Relaxed structures: Y4GaN3

One point defect at a time was put into Y4GaN3: Y vacancy (6-fold site); Ga-on-Y antisite (6-fold site); N interstitial. The perfect cell has 48 atoms. Its lattice was held, and the atoms relaxed.

Y4GaN3 (P63/mmc), relaxed in r2SCAN:
{"group": "P6_3/mmc", "cell": {"a": 3.483, "c": 26.186}, "sites": [["Ga", "2d", "1/3", "2/3", 0.75], ["N", "2a", 0, 0, 0], ["N", "4f", "1/3", "2/3", 0.1097], ["Y", "4e", 0, 0, 0.1584], ["Y", "4f", "1/3", "2/3", 0.5526]]}

Y4GaN3 (P63/mmc), relaxed in PBEsol:
{"group": "P6_3/mmc", "cell": {"a": 3.448, "c": 26.082}, "sites": [["Ga", "2c", "1/3", "2/3", 0.25], ["N", "2a", 0, 0, 0], ["N", "4f", "1/3", "2/3", 0.6096], ["Y", "4e", 0, 0, 0.1575], ["Y", "4f", "1/3", "2/3", 0.0523]]}

Y4GaN3 (P63/mmc), relaxed in r2SCAN+D3(BJ):
{"group": "P6_3/mmc", "cell": {"a": 3.469, "c": 26.082}, "sites": [["Ga", "2c", "1/3", "2/3", 0.25], ["N", "2a", 0, 0, 0], ["N", "4f", "1/3", "2/3", 0.6098], ["Y", "4e", 0, 0, 0.1586], ["Y", "4f", "1/3", "2/3", 0.0527]]}

A neutral Y vacancy (6-fold site) in Y4GaN3 (P63/mmc), 48-atom cell, relaxed in r2SCAN:
{"group": "P31m", "cell": {"a": 6.033, "c": 26.186}, "sites": [["Ga", "1a", 0, 0, 0.749], ["Ga", "2b", "1/3", "2/3", 0.75], ["Ga", "3c", 0, 0.6684, 0.2502], ["N", "1a", 0, 0, 0.1111], ["N", "1a", 0, 0, 0.3906], ["N", "2b", "1/3", "2/3", 0.1126], ["N", "2b", "1/3", "2/3", 0.3906], ["N", "3c", 0, 0.3334, 0.4997], ["N", "3c", 0, 0.364, 0.0044], ["N", "3c", 0, 0.6359, 0.8869], ["N", "3c", 0, 0.6668, 0.6087], ["Y", "1a", 0, 0, 0.5526], ["Y", "2b", "1/3", "2/3", 0.5525], ["Y", "2b", "1/3", "2/3", 0.9475], ["Y", "3c", 0, 0.3195, 0.8464], ["Y", "3c", 0, 0.3334, 0.3417], ["Y", "3c", 0, 0.3337, 0.6582], ["Y", "3c", 0, 0.3353, 0.1558], ["Y", "3c", 0, 0.6667, 0.4474], ["Y", "3c", 0, 0.6785, 0.048]]}

A neutral Y vacancy (6-fold site) in Y4GaN3 (P63/mmc), 48-atom cell, relaxed in PBEsol:
{"group": "P31m", "cell": {"a": 5.973, "c": 26.082}, "sites": [["Ga", "1a", 0, 0, 0.2513], ["Ga", "2b", "1/3", "2/3", 0.25], ["Ga", "3c", 0, 0.3316, 0.7498], ["N", "1a", 0, 0, 0.6094], ["N", "1a", 0, 0, 0.8891], ["N", "2b", "1/3", "2/3", 0.6095], ["N", "2b", "1/3", "2/3", 0.8881], ["N", "3c", 0, 0.3333, 0.391], ["N", "3c", 0, 0.3641, 0.1129], ["N", "3c", 0, 0.6362, 0.9958], ["N", "3c", 0, "2/3", 0.5002], ["Y", "1a", 0, 0, 0.4479], ["Y", "2b", "1/3", "2/3", 0.0522], ["Y", "2b", "1/3", "2/3", 0.4479], ["Y", "3c", 0, 0.3218, 0.9517], ["Y", "3c", 0, 0.3333, 0.5523], ["Y", "3c", 0, 0.6646, 0.8443], ["Y", "3c", 0, 0.6664, 0.3428], ["Y", "3c", 0, 0.6666, 0.6574], ["Y", "3c", 0, 0.6808, 0.1535]]}

A neutral Y vacancy (6-fold site) in Y4GaN3 (P63/mmc), 48-atom cell, relaxed in r2SCAN+D3(BJ):
{"group": "P31m", "cell": {"a": 6.009, "c": 26.082}, "sites": [["Ga", "1a", 0, 0, 0.2511], ["Ga", "2b", "1/3", "2/3", 0.2499], ["Ga", "3c", 0, 0.3317, 0.7498], ["N", "1a", 0, 0, 0.6094], ["N", "1a", 0, 0, 0.8887], ["N", "2b", "1/3", "2/3", 0.6095], ["N", "2b", "1/3", "2/3", 0.8875], ["N", "3c", 0, 0.3332, 0.3911], ["N", "3c", 0, 0.3638, 0.1132], ["N", "3c", 0, 0.6365, 0.9957], ["N", "3c", 0, 0.6666, 0.5003], ["Y", "1a", 0, 0, 0.4473], ["Y", "2b", "1/3", "2/3", 0.0525], ["Y", "2b", "1/3", "2/3", 0.4474], ["Y", "3c", 0, 0.3215, 0.9519], ["Y", "3c", 0, 0.3333, 0.5526], ["Y", "3c", 0, 0.6647, 0.844], ["Y", "3c", 0, 0.6662, 0.3415], ["Y", "3c", 0, 0.6666, 0.6585], ["Y", "3c", 0, 0.6807, 0.1538]]}

A neutral Ga-on-Y antisite (6-fold site) in Y4GaN3 (P63/mmc), 48-atom cell, relaxed in r2SCAN:
{"group": "P31m", "cell": {"a": 6.033, "c": 26.186}, "sites": [["Ga", "1a", 0, 0, 0.7496], ["Ga", "1a", 0, 0, 0.9686], ["Ga", "2b", "1/3", "2/3", 0.7503], ["Ga", "3c", 0, 0.6663, 0.2496], ["N", "1a", 0, 0, 0.1078], ["N", "1a", 0, 0, 0.3895], ["N", "2b", "1/3", "2/3", 0.1077], ["N", "2b", "1/3", "2/3", 0.3895], ["N", "3c", 0, 0.3137, 0.9975], ["N", "3c", 0, 0.3333, 0.4994], ["N", "3c", 0, 0.6447, 0.8885], ["N", "3c", 0, 0.6667, 0.6092], ["Y", "1a", 0, 0, 0.5521], ["Y", "2b", "1/3", "2/3", 0.552], ["Y", "2b", "1/3", "2/3", 0.9455], ["Y", "3c", 0, 0.3241, 0.8436], ["Y", "3c", 0, 0.3324, 0.1594], ["Y", "3c", 0, 0.3333, 0.3409], ["Y", "3c", 0, 0.3339, 0.6579], ["Y", "3c", 0, 0.6642, 0.0549], ["Y", "3c", 0, 0.6667, 0.4467]]}

A neutral Ga-on-Y antisite (6-fold site) in Y4GaN3 (P63/mmc), 48-atom cell, relaxed in PBEsol:
{"group": "P31m", "cell": {"a": 5.973, "c": 26.082}, "sites": [["Ga", "1a", 0, 0, 0.034], ["Ga", "1a", 0, 0, 0.2502], ["Ga", "2b", "1/3", "2/3", 0.2495], ["Ga", "3c", 0, 0.3336, 0.7506], ["N", "1a", 0, 0, 0.6103], ["N", "1a", 0, 0, 0.8926], ["N", "2b", "1/3", "2/3", 0.6103], ["N", "2b", "1/3", "2/3", 0.8924], ["N", "3c", 0, 0.3333, 0.3907], ["N", "3c", 0, 0.353, 0.1111], ["N", "3c", 0, 0.6667, 0.5004], ["N", "3c", 0, 0.6834, 0.0027], ["Y", "1a", 0, 0, 0.448], ["Y", "2b", "1/3", "2/3", 0.0536], ["Y", "2b", "1/3", "2/3", 0.4481], ["Y", "3c", 0, 0.3333, 0.5528], ["Y", "3c", 0, 0.3355, 0.9461], ["Y", "3c", 0, 0.6661, 0.3427], ["Y", "3c", 0, 0.6667, 0.6581], ["Y", "3c", 0, 0.6675, 0.842], ["Y", "3c", 0, 0.6756, 0.1554]]}

A neutral Ga-on-Y antisite (6-fold site) in Y4GaN3 (P63/mmc), 48-atom cell, relaxed in r2SCAN+D3(BJ):
{"group": "P31m", "cell": {"a": 6.009, "c": 26.082}, "sites": [["Ga", "1a", 0, 0, 0.0326], ["Ga", "1a", 0, 0, 0.2503], ["Ga", "2b", "1/3", "2/3", 0.2495], ["Ga", "3c", 0, 0.3337, 0.7505], ["N", "1a", 0, 0, 0.6105], ["N", "1a", 0, 0, 0.8923], ["N", "2b", "1/3", "2/3", 0.6105], ["N", "2b", "1/3", "2/3", 0.8923], ["N", "3c", 0, 0.3333, 0.3906], ["N", "3c", 0, 0.3539, 0.1113], ["N", "3c", 0, 0.6667, 0.5005], ["N", "3c", 0, 0.6859, 0.0026], ["Y", "1a", 0, 0, 0.4478], ["Y", "2b", "1/3", "2/3", 0.0544], ["Y", "2b", "1/3", "2/3", 0.4478], ["Y", "3c", 0, 0.3333, 0.5534], ["Y", "3c", 0, 0.3357, 0.9454], ["Y", "3c", 0, 0.6661, 0.3417], ["Y", "3c", 0, 0.6667, 0.6593], ["Y", "3c", 0, 0.6675, 0.8406], ["Y", "3c", 0, 0.6757, 0.1565]]}

A neutral N interstitial in Y4GaN3 (P63/mmc), 48-atom cell, relaxed in r2SCAN:
{"group": "P31m", "cell": {"a": 6.033, "c": 26.186}, "sites": [["Ga", "1a", 0, 0, 0.2496], ["Ga", "2b", "1/3", "2/3", 0.2496], ["Ga", "3c", 0, 0.3283, 0.7499], ["N", "1a", 0, 0, 0.6045], ["N", "1a", 0, 0, 0.7197], ["N", "1a", 0, 0, 0.8894], ["N", "2b", "1/3", "2/3", 0.609], ["N", "2b", "1/3", "2/3", 0.8898], ["N", "3c", 0, 0.3328, 0.3894], ["N", "3c", 0, 0.3333, 0.1094], ["N", "3c", 0, 0.6667, 0.4986], ["N", "3c", 0, 0.6668, 0.9997], ["Y", "1a", 0, 0, 0.0525], ["Y", "1a", 0, 0, 0.4474], ["Y", "2b", "1/3", "2/3", 0.0524], ["Y", "2b", "1/3", "2/3", 0.4475], ["Y", "3c", 0, 0.3326, 0.9473], ["Y", "3c", 0, 0.3346, 0.5533], ["Y", "3c", 0, 0.6636, 0.8418], ["Y", "3c", 0, 0.6665, 0.3412], ["Y", "3c", 0, 0.6667, 0.1582], ["Y", "3c", 0, 0.6772, 0.6592]]}

A neutral N interstitial in Y4GaN3 (P63/mmc), 48-atom cell, relaxed in PBEsol:
{"group": "P31m", "cell": {"a": 5.973, "c": 26.082}, "sites": [["Ga", "1a", 0, 0, 0.7504], ["Ga", "2b", "1/3", "2/3", 0.7504], ["Ga", "3c", 0, 0.6761, 0.2496], ["N", "1a", 0, 0, 0.1101], ["N", "1a", 0, 0, 0.2828], ["N", "1a", 0, 0, 0.3956], ["N", "2b", "1/3", "2/3", 0.1101], ["N", "2b", "1/3", "2/3", 0.3906], ["N", "3c", 0, 0.333, 0.5012], ["N", "3c", 0, 0.3333, 0.0002], ["N", "3c", 0, 0.6667, 0.8906], ["N", "3c", 0, 0.6673, 0.6103], ["Y", "1a", 0, 0, 0.5524], ["Y", "1a", 0, 0, 0.9479], ["Y", "2b", "1/3", "2/3", 0.5522], ["Y", "2b", "1/3", "2/3", 0.948], ["Y", "3c", 0, 0.3234, 0.342], ["Y", "3c", 0, 0.3334, 0.8428], ["Y", "3c", 0, 0.3336, 0.6579], ["Y", "3c", 0, 0.336, 0.1572], ["Y", "3c", 0, 0.6656, 0.4473], ["Y", "3c", 0, 0.6674, 0.0523]]}

A neutral N interstitial in Y4GaN3 (P63/mmc), 48-atom cell, relaxed in r2SCAN+D3(BJ):
{"group": "P31m", "cell": {"a": 6.009, "c": 26.082}, "sites": [["Ga", "1a", 0, 0, 0.7504], ["Ga", "2b", "1/3", "2/3", 0.7504], ["Ga", "3c", 0, 0.6685, 0.2501], ["N", "1a", 0, 0, 0.1109], ["N", "1a", 0, 0, 0.2792], ["N", "1a", 0, 0, 0.3951], ["N", "2b", "1/3", "2/3", 0.1104], ["N", "2b", "1/3", "2/3", 0.3907], ["N", "3c", 0, 0.3332, 0.0005], ["N", "3c", 0, 0.3333, 0.5012], ["N", "3c", 0, 0.6667, 0.8907], ["N", "3c", 0, 0.6672, 0.6105], ["Y", "1a", 0, 0, 0.5525], ["Y", "1a", 0, 0, 0.9476], ["Y", "2b", "1/3", "2/3", 0.5524], ["Y", "2b", "1/3", "2/3", 0.9477], ["Y", "3c", 0, 0.3228, 0.3404], ["Y", "3c", 0, 0.3333, 0.8417], ["Y", "3c", 0, 0.3335, 0.659], ["Y", "3c", 0, 0.3363, 0.1588], ["Y", "3c", 0, 0.6652, 0.4464], ["Y", "3c", 0, 0.6673, 0.053]]}
